Relaxed structures from a DFT study of interstitial Li in C (Fd-3m)

They can include metastable forms and reference structures, such as a clean host or a free molecule. Learned potentials proposed many of the starting structures, and made any amorphous part.

A periodic cell (C128Li, charge +1), relaxed in r2SCAN:
129
Lattice="7.1195 -7.1195 0 7.1195 0 7.1195 0 -7.1195 7.1195" pbc="T T T"
C 6.678 -5.786 1.341
C 4.895 -4.002 1.341
C 3.115 -2.225 1.335
C 1.336 -0.446 1.335
C 7.563 -8.454 2.226
C 5.784 -6.675 2.228
C 4.004 -4.895 2.228
C 2.225 -3.116 2.226
C 6.675 -7.564 3.116
C 4.895 -5.785 3.116
C 8.449 -5.786 3.112
C 3.116 -4.006 3.116
C 6.674 -4.006 3.116
C 1.336 -2.225 3.114
C 4.895 -2.231 3.112
C 3.095 -0.466 3.094
C 7.571 -10.228 4.004
C 5.784 -8.451 4.005
C 9.337 -8.462 4.004
C 4.004 -6.675 4.005
C 7.56 -6.675 4.005
C 2.227 -4.895 4.005
C 5.783 -4.896 4.005
C 4.004 -3.118 4.005
C 6.678 -9.339 4.894
C 4.895 -7.564 4.895
C 8.449 -7.568 4.894
C 3.117 -5.785 4.895
C 6.673 -5.785 4.895
C 10.181 -5.785 4.895
C 1.342 -4.002 4.894
C 4.895 -4.007 4.895
C 8.449 -4.002 4.896
C 3.112 -2.231 4.894
C 6.678 -2.231 4.896
C 4.895 -0.498 4.896
C 7.577 -12.009 5.79
C 5.789 -10.221 5.789
C 9.344 -10.235 5.785
C 4.003 -8.452 5.785
C 7.562 -8.454 5.785
C 11.117 -8.469 5.79
C 2.227 -6.675 5.785
C 5.783 -6.675 5.784
C 9.329 -6.681 5.79
C 4.004 -4.896 5.784
C 7.56 -4.895 5.785
C 5.784 -3.119 5.785
C 6.676 -11.124 6.675
C 4.895 -9.339 6.677
C 8.455 -9.345 6.674
C 3.116 -7.564 6.674
C 6.674 -7.564 6.674
C 10.233 -7.566 6.676
C 1.341 -5.786 6.678
C 4.895 -5.785 6.673
C 8.449 -5.784 6.678
C 12.015 -5.787 6.727
C 3.116 -4.006 6.673
C 6.675 -4.006 6.674
C 10.215 -3.985 6.695
C 4.896 -2.232 6.678
C 8.455 -2.225 6.676
C 6.696 -0.466 6.696
C 7.571 -13.795 7.572
C 5.789 -12.01 7.579
C 9.344 -12.014 7.564
C 4.003 -10.228 7.571
C 7.564 -10.234 7.566
C 11.122 -10.235 7.564
C 2.225 -8.454 7.564
C 5.784 -8.454 7.564
C 9.342 -8.456 7.566
C 12.903 -8.462 7.572
C 4.004 -6.675 7.561
C 7.562 -6.676 7.564
C 11.117 -6.681 7.579
C 5.784 -4.895 7.561
C 9.337 -4.895 7.572
C 7.563 -3.116 7.564
C 4.894 -7.568 8.449
C 3.112 -5.786 8.448
C 6.678 -5.784 8.449
C 4.896 -4.002 8.448
C 8.455 -11.125 8.454
C 6.675 -9.345 8.454
C 10.235 -9.345 8.455
C 8.455 -7.565 8.455
C 12.016 -7.568 8.461
C 10.232 -5.785 8.461
C 8.456 -4.004 8.455
C 6.677 -2.225 8.454
C 9.337 -13.795 9.338
C 7.562 -12.014 9.345
C 11.117 -12.009 9.33
C 5.784 -10.235 9.345
C 9.342 -10.234 9.343
C 12.904 -10.227 9.337
C 4.003 -8.461 9.338
C 7.564 -8.456 9.344
C 11.122 -8.454 9.345
C 5.788 -6.68 9.33
C 9.344 -6.676 9.345
C 7.571 -4.894 9.337
C 10.233 -11.124 10.233
C 8.455 -9.345 10.235
C 12.016 -9.339 10.231
C 6.676 -7.565 10.234
C 10.236 -7.564 10.235
C 4.895 -5.784 10.181
C 8.461 -5.784 10.231
C 6.696 -3.984 10.214
C 11.074 -13.842 11.076
C 9.329 -12.009 11.119
C 12.952 -11.964 11.074
C 7.563 -10.235 11.124
C 11.117 -10.221 11.118
C 5.789 -8.469 11.12
C 9.343 -8.454 11.123
C 7.578 -6.68 11.119
Li 12.014 -12.905 12.014
C 12.015 -11.073 12.013
C 10.232 -9.339 12.015
C 8.461 -7.568 12.015
C 6.727 -5.785 12.014
C 9.337 -10.228 12.905
C 7.571 -8.462 12.905
C 12.953 -13.844 12.955
C 11.075 -11.967 12.952

A periodic cell (C128Li, charge -1), relaxed in r2SCAN:
129
Lattice="7.1195 -7.1195 0 7.1195 0 7.1195 0 -7.1195 7.1195" pbc="T T T"
C 6.675 -5.785 1.337
C 4.895 -4.007 1.336
C 3.112 -2.238 1.329
C 1.324 -0.449 1.328
C 7.56 -8.457 2.224
C 5.783 -6.675 2.227
C 4.003 -4.897 2.227
C 2.223 -3.118 2.225
C 6.674 -7.565 3.116
C 4.894 -5.786 3.117
C 8.446 -5.791 3.111
C 3.115 -4.007 3.117
C 6.674 -4.006 3.117
C 1.345 -2.217 3.117
C 4.891 -2.235 3.11
C 3.059 -0.5 3.095
C 7.598 -10.202 3.996
C 9.323 -8.474 4.001
C 5.787 -8.449 4.01
C 4.003 -6.675 4.007
C 7.56 -6.675 4.005
C 2.229 -4.891 4.008
C 5.783 -4.896 4.008
C 4.003 -3.119 4.006
C 6.688 -9.326 4.903
C 4.897 -7.564 4.896
C 8.449 -7.568 4.895
C 3.116 -5.784 4.897
C 6.672 -5.786 4.898
C 10.195 -5.796 4.888
C 1.354 -3.993 4.9
C 4.894 -4.008 4.898
C 8.451 -4.006 4.894
C 3.112 -2.231 4.896
C 6.673 -2.229 4.894
C 4.883 -0.485 4.886
C 7.599 -12.007 5.815
C 5.792 -10.196 5.819
C 9.351 -10.233 5.791
C 4.006 -8.453 5.788
C 11.119 -8.465 5.787
C 7.566 -8.446 5.791
C 2.225 -6.673 5.787
C 5.781 -6.674 5.79
C 9.333 -6.679 5.787
C 4.003 -4.897 5.789
C 7.559 -4.896 5.787
C 5.782 -3.118 5.788
C 6.685 -11.114 6.69
C 4.902 -9.328 6.691
C 8.457 -9.342 6.681
C 3.114 -7.566 6.67
C 6.673 -7.563 6.68
C 10.233 -7.567 6.675
C 1.351 -5.78 6.687
C 4.894 -5.789 6.678
C 8.447 -5.788 6.679
C 12.014 -5.783 6.693
C 3.118 -4.007 6.682
C 6.67 -4.01 6.68
C 10.229 -3.999 6.68
C 4.892 -2.233 6.681
C 8.453 -2.228 6.671
C 6.68 -0.451 6.676
C 7.564 -13.793 7.563
C 5.788 -12.008 7.572
C 9.337 -12.019 7.564
C 4.005 -10.234 7.565
C 7.568 -10.231 7.579
C 11.127 -10.244 7.578
C 2.22 -8.459 7.56
C 5.778 -8.462 7.561
C 9.344 -8.455 7.571
C 12.903 -8.459 7.566
C 3.998 -6.682 7.559
C 7.555 -6.673 7.575
C 11.121 -6.678 7.57
C 5.78 -4.901 7.574
C 9.338 -4.896 7.567
C 7.561 -3.118 7.565
C 4.897 -7.591 8.434
C 3.093 -5.783 8.437
C 8.459 -11.126 8.46
C 6.674 -9.342 8.46
C 10.237 -9.349 8.462
C 8.452 -7.564 8.46
C 12.015 -7.568 8.457
C 6.661 -5.788 8.47
C 10.233 -5.785 8.457
C 4.896 -4.021 8.472
C 8.452 -4.009 8.457
C 6.671 -2.228 8.456
C 9.321 -13.804 9.331
C 11.102 -12.053 9.329
C 7.562 -12.016 9.346
C 5.782 -10.236 9.346
C 3.993 -8.477 9.33
C 11.126 -8.457 9.349
C 5.747 -6.702 9.326
C 9.341 -6.673 9.348
C 7.558 -4.893 9.349
C 9.35 -10.24 9.355
C 12.906 -10.238 9.35
C 7.559 -8.451 9.353
C 4.724 -5.972 10.061
C 10.25 -11.137 10.243
C 8.456 -9.345 10.237
C 12.021 -9.344 10.237
C 6.664 -7.553 10.237
C 10.235 -7.564 10.236
C 8.454 -5.78 10.234
C 6.721 -3.957 10.243
C 11.041 -13.884 11.023
C 9.337 -12.017 11.122
C 7.562 -10.236 11.126
C 11.138 -10.234 11.126
C 5.78 -8.462 11.119
C 9.343 -8.454 11.127
C 7.561 -6.66 11.121
C 13.143 -11.761 11.29
Li 12.056 -12.848 11.772
C 12.08 -11.048 12.038
C 10.241 -9.345 12.013
C 8.452 -7.558 12.011
C 6.745 -5.723 12.037
C 12.923 -13.814 12.924
C 11.101 -11.991 12.927
C 9.342 -10.233 12.901
C 7.564 -8.456 12.9

A periodic cell (C128Li, atomic moments summing to 0.6 μB), relaxed in r2SCAN:
129
Lattice="7.1195 -7.1195 0 7.1195 0 7.1195 0 -7.1195 7.1195" pbc="T T T"
C 6.676 -5.786 1.338
C 4.895 -4.005 1.338
C 3.112 -2.235 1.33
C 1.328 -0.449 1.33
C 7.561 -8.456 2.224
C 5.783 -6.676 2.227
C 4.003 -4.896 2.227
C 2.223 -3.118 2.224
C 6.674 -7.565 3.116
C 4.895 -5.785 3.116
C 8.446 -5.789 3.11
C 3.116 -4.006 3.115
C 6.674 -4.006 3.116
C 1.343 -2.219 3.116
C 4.892 -2.233 3.11
C 3.071 -0.49 3.094
C 7.594 -10.205 4.001
C 5.786 -8.45 4.008
C 9.329 -8.469 4.001
C 4.004 -6.675 4.006
C 7.56 -6.675 4.005
C 2.229 -4.892 4.007
C 5.783 -4.896 4.006
C 4.004 -3.119 4.005
C 6.686 -9.329 4.9
C 4.896 -7.563 4.896
C 8.449 -7.568 4.895
C 3.117 -5.784 4.896
C 6.673 -5.785 4.897
C 10.187 -5.791 4.886
C 1.351 -3.995 4.9
C 4.895 -4.007 4.897
C 8.45 -4.005 4.895
C 3.113 -2.231 4.895
C 6.676 -2.231 4.894
C 4.888 -0.493 4.887
C 7.596 -12.007 5.81
C 5.792 -10.201 5.81
C 9.35 -10.233 5.79
C 4.005 -8.453 5.785
C 11.119 -8.466 5.787
C 7.565 -8.448 5.79
C 2.225 -6.675 5.785
C 5.782 -6.674 5.787
C 9.332 -6.679 5.787
C 4.004 -4.897 5.787
C 7.56 -4.896 5.787
C 5.783 -3.119 5.787
C 6.683 -11.116 6.685
C 4.899 -9.333 6.685
C 8.458 -9.342 6.679
C 3.114 -7.567 6.67
C 6.674 -7.563 6.679
C 10.234 -7.566 6.675
C 1.347 -5.783 6.684
C 4.893 -5.788 6.676
C 8.448 -5.787 6.68
C 12.015 -5.785 6.706
C 3.118 -4.007 6.679
C 6.672 -4.009 6.678
C 10.225 -3.995 6.683
C 4.894 -2.232 6.68
C 8.453 -2.227 6.673
C 6.685 -0.456 6.683
C 7.566 -13.795 7.567
C 5.789 -12.009 7.574
C 9.339 -12.017 7.563
C 4.003 -10.233 7.566
C 7.567 -10.231 7.574
C 11.125 -10.241 7.573
C 2.221 -8.458 7.561
C 5.78 -8.46 7.562
C 9.343 -8.455 7.57
C 12.904 -8.461 7.568
C 3.998 -6.681 7.558
C 7.557 -6.673 7.572
C 11.12 -6.678 7.573
C 5.781 -4.899 7.57
C 9.337 -4.894 7.568
C 7.561 -3.118 7.565
C 4.894 -7.585 8.436
C 3.096 -5.786 8.437
C 8.457 -11.125 8.459
C 6.674 -9.343 8.459
C 10.237 -9.347 8.459
C 8.453 -7.563 8.459
C 12.016 -7.568 8.457
C 6.665 -5.786 8.464
C 10.232 -5.784 8.457
C 4.895 -4.015 8.464
C 8.452 -4.008 8.456
C 6.673 -2.228 8.457
C 9.326 -13.802 9.332
C 7.561 -12.015 9.345
C 11.104 -12.041 9.326
C 5.783 -10.237 9.345
C 12.907 -10.236 9.348
C 3.995 -8.473 9.331
C 11.125 -8.454 9.347
C 5.756 -6.697 9.325
C 9.344 -6.673 9.347
C 7.562 -4.892 9.348
C 9.347 -10.237 9.351
C 7.56 -8.452 9.35
C 4.771 -5.916 10.099
C 10.245 -11.133 10.237
C 8.456 -9.344 10.236
C 12.02 -9.341 10.233
C 6.666 -7.557 10.236
C 10.235 -7.564 10.236
C 8.458 -5.781 10.233
C 6.716 -3.963 10.24
C 11.048 -13.871 11.042
C 9.332 -12.013 11.119
C 7.563 -10.236 11.125
C 11.133 -10.228 11.123
C 5.784 -8.467 11.119
C 9.344 -8.454 11.126
C 7.568 -6.665 11.122
C 13.08 -11.83 11.218
Li 12.039 -12.878 11.874
C 12.059 -11.052 12.03
C 10.237 -9.344 12.013
C 8.455 -7.563 12.013
C 6.744 -5.742 12.031
C 12.937 -13.824 12.936
C 11.095 -11.981 12.936
C 9.339 -10.232 12.902
C 7.566 -8.459 12.903

A periodic cell (C280Li, charge +1), relaxed in r2SCAN:
281
Lattice="0 -7.1195 10.6792 -7.1195 -10.6792 0 10.6792 0 -7.1195" pbc="T T T"
C 4.015 -10.235 -6.664
C 9.347 -1.345 -6.663
C 3.12 -9.344 -5.778
C 4.895 -7.564 -5.784
C 6.675 -5.785 -5.785
C 8.456 -4.008 -5.782
C 8.454 -0.45 -5.777
C 2.225 -10.234 -4.892
C 4.007 -8.454 -4.891
C 5.785 -6.674 -4.895
C 7.564 -4.896 -4.895
C 5.784 -3.115 -4.895
C 9.345 -3.119 -4.892
C 7.563 -1.338 -4.891
C 3.116 -11.123 -4.005
C 1.334 -9.344 -4.003
C 4.895 -9.345 -4.004
C 3.113 -7.564 -4.006
C 6.674 -7.566 -4.007
C 4.892 -5.785 -4.007
C 6.674 -4.005 -4.006
C 4.895 -2.225 -4.005
C 8.455 -2.225 -4.005
C 6.673 -0.445 -4.003
C 2.225 -12.011 -3.118
C 0.444 -10.233 -3.115
C 4.005 -10.234 -3.115
C 2.224 -8.454 -3.114
C 5.784 -8.456 -3.116
C 0.444 -6.674 -3.113
C 4.001 -6.675 -3.118
C 7.564 -6.676 -3.119
C 2.225 -4.895 -3.115
C 5.782 -4.895 -3.12
C 4.006 -3.116 -3.115
C 7.564 -3.113 -3.118
C 5.784 -1.335 -3.114
C 3.116 -12.898 -2.231
C -2.225 -11.124 -2.224
C 1.335 -11.122 -2.227
C 4.894 -11.124 -2.226
C -0.446 -9.343 -2.224
C 3.113 -9.345 -2.226
C 1.334 -7.564 -2.225
C 4.888 -7.567 -2.232
C -0.445 -5.785 -2.224
C 3.113 -5.786 -2.227
C 6.669 -5.786 -2.234
C 1.337 -4.007 -2.223
C 4.894 -4.006 -2.226
C 8.456 -4 -2.233
C 3.118 -2.227 -2.224
C 6.675 -2.224 -2.226
C 7.559 -4.891 -1.352
C 2.227 -13.784 -1.346
C 0.444 -12.009 -1.339
C 4.005 -12.013 -1.337
C -1.335 -10.233 -1.335
C 2.224 -10.234 -1.336
C 5.784 -10.236 -1.336
C -3.113 -8.454 -1.334
C 0.444 -8.454 -1.335
C 4.002 -8.456 -1.337
C 7.564 -8.465 -1.345
C -1.335 -6.675 -1.334
C 2.224 -6.675 -1.335
C 5.774 -6.678 -1.346
C 0.446 -4.896 -1.334
C 4.002 -4.896 -1.339
C 2.228 -3.119 -1.335
C 5.783 -3.114 -1.337
C 4.006 -1.335 -1.335
C 3.138 -14.661 -0.468
C 1.335 -12.896 -0.452
C 6.651 -7.588 -0.468
C 4.887 -5.787 -0.451
C 8.455 -5.785 -0.5
C 4.9 -12.898 -0.447
C -4.002 -11.125 -0.444
C -0.446 -11.122 -0.446
C 3.113 -11.124 -0.447
C 4.888 -9.351 -0.448
C -2.224 -9.344 -0.445
C 1.334 -9.344 -0.446
C -4.003 -7.563 -0.444
C -0.445 -7.564 -0.445
C 3.112 -7.566 -0.446
C -2.224 -5.785 -0.444
C 1.335 -5.785 -0.445
C -0.443 -4.007 -0.443
C 3.116 -4.007 -0.445
C 6.674 -4.004 -0.447
C 1.342 -2.231 -0.443
C 4.894 -2.224 -0.445
C 0.439 -13.777 0.439
C 4.015 -13.783 0.444
C -1.338 -12.01 0.444
C 2.224 -12.011 0.444
C 5.788 -12.011 0.445
C -3.114 -10.233 0.445
C 0.444 -10.233 0.444
C 4.001 -10.237 0.445
C -4.89 -8.453 0.449
C -1.335 -8.454 0.445
C 2.223 -8.455 0.444
C 5.774 -8.466 0.443
C -3.114 -6.674 0.445
C 0.445 -6.675 0.445
C 4.001 -6.676 0.444
C 7.514 -6.726 0.394
C -1.334 -4.896 0.446
C 2.225 -4.896 0.445
C 5.769 -4.89 0.439
C 9.395 -4.844 0.395
C 0.447 -3.117 0.447
C 4.001 -3.112 0.444
C 2.226 -1.335 0.446
C 1.335 -14.628 1.334
C -4.006 -12.903 1.335
C -0.451 -12.895 1.336
C 3.119 -12.896 1.334
C -5.779 -11.125 1.341
C -2.227 -11.122 1.335
C 1.334 -11.122 1.334
C 4.894 -11.124 1.334
C 6.669 -9.352 1.334
C -4.003 -9.344 1.337
C -0.445 -9.344 1.334
C 3.112 -9.346 1.334
C -2.224 -7.565 1.334
C 1.335 -7.565 1.334
C 4.886 -7.571 1.334
C 8.455 -7.62 1.335
C -0.444 -5.785 1.335
C 3.113 -5.785 1.334
C 6.62 -5.785 1.334
Li 8.455 -5.785 1.334
C 10.29 -5.784 1.336
C 1.336 -4.006 1.335
C 4.888 -4 1.335
C -0.443 -2.231 1.341
C 4.022 -15.567 2.231
C -1.345 -13.784 2.226
C 2.229 -13.776 2.231
C -6.673 -12.015 2.226
C -3.118 -12.011 2.224
C 0.444 -12.01 2.225
C 4.007 -12.01 2.226
C -4.892 -10.234 2.228
C -1.335 -10.234 2.223
C 2.224 -10.234 2.225
C 5.782 -10.238 2.226
C -3.113 -8.454 2.224
C 0.446 -8.455 2.224
C 4 -8.458 2.225
C 7.56 -8.471 2.231
C -1.334 -6.676 2.224
C 2.225 -6.676 2.224
C 5.768 -6.681 2.23
C 0.446 -4.896 2.224
C 4.002 -4.894 2.224
C 2.225 -3.114 2.224
C 0.394 -15.523 2.275
C 9.394 -6.725 2.276
C -0.468 -14.66 3.138
C 3.116 -14.681 3.116
C -5.784 -12.904 3.114
C -2.231 -12.898 3.116
C 1.333 -12.894 3.121
C 4.895 -12.902 3.115
C -4.005 -11.125 3.115
C -0.446 -11.122 3.116
C 3.115 -11.122 3.115
C 6.674 -11.126 3.116
C 8.456 -9.353 3.122
C -2.225 -9.346 3.113
C 1.334 -9.344 3.115
C 4.894 -9.345 3.115
C -0.444 -7.565 3.113
C 3.113 -7.565 3.115
C 6.673 -7.566 3.116
C -2.224 -5.786 3.113
C 1.337 -5.784 3.112
C 4.887 -5.784 3.12
C -0.443 -4.006 3.115
C 3.115 -4.003 3.113
C 1.335 -16.463 3.17
C -1.346 -15.572 4.015
C 2.229 -15.567 4.021
C -3.116 -13.793 4.005
C 0.443 -13.783 4.015
C 4.006 -13.791 4.007
C -4.895 -12.014 4.005
C -1.336 -12.013 4.005
C 2.225 -12.009 4.008
C 5.785 -12.014 4.006
C -3.114 -10.238 4.002
C 0.446 -10.234 4.005
C 4.005 -10.234 4.006
C 7.564 -10.239 4.009
C -1.333 -8.458 4
C 2.225 -8.455 4.005
C 5.783 -8.456 4.007
C 0.45 -6.676 4
C 4.002 -6.676 4.007
C 7.558 -6.679 4.021
C -1.333 -4.896 4.002
C 2.228 -4.895 4.002
C 0.447 -3.114 4.003
C -0.452 -16.462 4.903
C -2.232 -14.681 4.901
C 1.332 -14.678 4.903
C -4.005 -12.903 4.895
C -0.447 -12.897 4.902
C 3.113 -12.902 4.896
C -2.225 -11.125 4.894
C 1.334 -11.121 4.898
C 4.894 -11.124 4.895
C -4.006 -9.351 4.889
C -0.445 -9.345 4.894
C 3.115 -9.344 4.895
C 6.675 -9.345 4.896
C -2.225 -7.571 4.886
C 1.337 -7.564 4.894
C 4.894 -7.564 4.896
C -0.438 -5.785 4.886
C 3.115 -5.783 4.895
C 1.341 -4.003 4.889
C -3.117 -15.574 5.788
C 0.443 -15.573 5.789
C -4.893 -13.792 5.784
C -1.336 -13.792 5.787
C 2.224 -13.79 5.788
C -3.115 -12.014 5.784
C 0.445 -12.011 5.788
C 4.004 -12.013 5.784
C -1.334 -10.238 5.782
C 2.226 -10.233 5.785
C 0.448 -8.457 5.783
C 4.006 -8.455 5.785
C -1.328 -6.681 5.768
C 2.229 -6.676 5.783
C 5.781 -6.675 5.789
C 0.455 -4.894 5.775
C -2.227 -16.463 6.677
C -4.005 -14.682 6.676
C -0.447 -14.682 6.677
C -2.225 -12.903 6.676
C 1.333 -12.902 6.677
C -4.004 -11.124 6.673
C -0.445 -11.123 6.677
C 3.115 -11.124 6.675
C -2.225 -9.352 6.67
C 1.337 -9.345 6.676
C -0.442 -7.566 6.673
C 3.117 -7.565 6.675
C 1.343 -5.783 6.67
C -3.114 -17.354 7.566
C -4.891 -15.573 7.566
C -1.335 -15.573 7.566
C -3.114 -13.793 7.565
C -1.334 -12.015 7.566
C -3.114 -10.237 7.564
C 0.449 -10.238 7.565
C -1.328 -8.471 7.559
C 2.231 -8.458 7.564
C 0.462 -6.68 7.56
C -4.002 -16.463 8.456
C -5.777 -14.677 8.454
C -2.225 -14.683 8.455
C -4.002 -12.902 8.454
C -2.224 -11.126 8.455
C -0.439 -9.352 8.457
C 1.344 -7.57 8.456
C -4.89 -17.354 9.346
C -4.89 -13.79 9.346
C -3.113 -12.014 9.346
C -1.334 -10.238 9.346
C 0.456 -8.464 9.347
C -5.776 -16.464 10.24
C -0.422 -7.587 10.257
